Ca3MgFe2O9 (P-3m1)

Ca3MgFe2O9 was derived from Ba3MgFe2O9 (P-3m1) by replacing Ba by Ca.

Method
VASP relaxed the cell in HSE06, with PBE PAW potentials (O, Mg, Ca_sv, Fe), a 520 eV cutoff, Gaussian smearing of 0.02 eV, 25% exact exchange screened at 0.2 1/Å, and energies, forces and stresses corrected to twice the k-points along each axis by r2SCAN's change. A copy was also relaxed with r2SCAN (VASP) and the machine-learned potential PET-OMat-S.

Computing times, on virtual CPUs of a shared Intel Xeon server
Method | k-points | One run
HSE06 (VASP) | 3×3×3 | not given
r2SCAN (VASP) | 5×5×4 | not given
TASK (VASP) | 5×5×4 | not given
PET-OMat-S | n/a | under 1 s on 1 CPU
PBEsol+DMFT (w2dynamics) | 8×8×6 | 19 min on 8 CPUs
One run is the wall time to compute the 15-atom cell from scratch, at fixed geometry with those k-points, plus any analysis of its bands, orbitals and charges, which differs between methods. Semilocal runs correct the energies, forces and stresses of HSE06 (VASP) for a coarse k-mesh, and a single run's time leaves them out. DMFT's k-points and times are for primitive cells, which can have fewer atoms, and one run covers its bands and all the iterations of its loop.

A machine-learned potential finds that this structure, once disturbed, distorts and gains at least 35 meV per atom. The HSE06 k-mesh is coarse, which can put its gap about 0.05 eV off. Bulk Ca3MgFe2O9 was computed with one antiparallel order, which can lower its symmetry. At its relaxed geometry under PBEsol, the parallel order ends about 35 meV per magnetic atom higher, and no other order was tried. That test may not hold for HSE06, which finds much larger moments.

Structure
data_Ca3MgFe2O9
_symmetry_space_group_name_H-M 'P-3m1'
_symmetry_Int_Tables_number 164
_cell_length_a 5.295
_cell_length_b 5.295
_cell_length_c 6.585
_cell_angle_alpha 90
_cell_angle_beta 90
_cell_angle_gamma 120
loop_
_atom_site_label
_atom_site_fract_x
_atom_site_fract_y
_atom_site_fract_z
O1 0 0.5 0
O2 0.3464 0.1732 0.3197
Mg1 0 0 0.5
Fe1 0.6667 0.3333 0.1732
Ca1 0 0 0
Ca2 0.3333 0.6667 0.3114

Properties
Method | Band gap (eV) | Formation energy (eV/atom) | Volume per atom (Å³) | Harmonic-mean electron mass (m_e)
HSE06 | 1.40 | −2.026 | 10.66 | n/a
r2SCAN | 0.63 | −2.327 | 10.64 | 0.610
PET-OMat-S | n/a | n/a | 11.23 | n/a

In HSE06 the gap is indirect; the conduction edge is mainly Fe d. Dynamical mean-field theory (PBEsol+DMFT in w2dynamics; U = 7.2 eV and J = 0.82 eV on Fe d; a static U of 8 eV on O p) describes the paramagnet at 600 K. Such results depend on U and J, and a gap is typically 0.6 eV off. The paramagnet is an insulator, whose states are 6% Fe d just below the gap and 77% just above. It has a gap of about 1.6 eV and unscreened d moments of up to 2.8 μB.

Stability
At 0 K, PET-OMat-S finds it unstable, with imaginary vibration at the zone centre (down to 159i cm⁻¹).